Relaxed structures: Ca2MgPAs

In Ca2MgPAs, a fraction x of the Mg atoms was replaced by Cd. Every composition used one cell of 10 atoms with 2 of these sites, and the atoms and the lattice relaxed.

Ca2MgPAs (Cmc21), relaxed in r2SCAN (VASP):
{"group": "Cmc2_1", "cell": {"a": 4.221, "b": 15.951, "c": 7.294}, "sites": [["As", "4a", 0, 0.4375, 0.2969], ["Ca", "4a", 0, 0.0387, 0.5019], ["Ca", "4a", 0, 0.2052, 0.8512], ["Mg", "4a", 0, 0.4017, 0.6591], ["P", "4a", 0, 0.1752, 0.2475]]}

Ca2MgPAs (Cmc21), relaxed in PBEsol (VASP):
{"group": "Cmc2_1", "cell": {"a": 4.2, "b": 15.813, "c": 7.211}, "sites": [["As", "4a", 0, 0.4364, 0.2058], ["Ca", "4a", 0, 0.0383, 0.9993], ["Ca", "4a", 0, 0.2054, 0.6482], ["Mg", "4a", 0, 0.4012, 0.8403], ["P", "4a", 0, 0.1767, 0.2498]]}

Ca2MgPAs (Cmc21), relaxed in vdW-DF (SIESTA):
{"group": "Cmc2_1", "cell": {"a": 4.281, "b": 16.211, "c": 7.419}, "sites": [["As", "4a", 0, 0.4367, 0.2051], ["Ca", "4a", 0, 0.04, 0.0006], ["Ca", "4a", 0, 0.2055, 0.6452], ["Mg", "4a", 0, 0.4018, 0.841], ["P", "4a", 0, 0.1763, 0.2514]]}

Ca4MgCdP2As2 (Cm), relaxed in PBEsol (VASP):
{"group": "Cm", "cell": {"a": 15.86, "b": 4.206, "c": 7.18, "beta": 90.09}, "sites": [["As", "2a", 0.0638, 0.5, 0.7138], ["As", "2a", 0.4339, 0, 0.2062], ["Ca", "2a", 0.038, 0, 0.0039], ["Ca", "2a", 0.2047, 0, 0.6467], ["Ca", "2a", 0.2944, 0.5, 0.1473], ["Ca", "2a", 0.4631, 0.5, 0.4997], ["Cd", "2a", 0.0987, 0.5, 0.3411], ["Mg", "2a", 0.4003, 0, 0.8378], ["P", "2a", 0.1801, 0, 0.2437], ["P", "2a", 0.323, 0.5, 0.7466]]}

Ca4MgCdP2As2 (Cm), relaxed in vdW-DF (SIESTA):
{"group": "Cm", "cell": {"a": 16.334, "b": 4.3, "c": 7.402, "beta": 90.29}, "sites": [["As", "2a", 0.0628, 0.5, 0.7168], ["As", "2a", 0.4329, 0, 0.205], ["Ca", "2a", 0.0396, 0, 0.0067], ["Ca", "2a", 0.2049, 0, 0.6436], ["Ca", "2a", 0.2947, 0.5, 0.1424], ["Ca", "2a", 0.4612, 0.5, 0.5014], ["Cd", "2a", 0.0987, 0.5, 0.3425], ["Mg", "2a", 0.4004, 0, 0.8381], ["P", "2a", 0.1816, 0, 0.2436], ["P", "2a", 0.3233, 0.5, 0.7468]]}

Ca2CdPAs (Cmc21), relaxed in PBEsol (VASP):
{"group": "Cmc2_1", "cell": {"a": 4.214, "b": 15.886, "c": 7.152}, "sites": [["As", "4a", 0, 0.4332, 0.2853], ["Ca", "4a", 0, 0.0366, 0.4958], ["Ca", "4a", 0, 0.2054, 0.855], ["Cd", "4a", 0, 0.4009, 0.6611], ["P", "4a", 0, 0.1801, 0.2594]]}
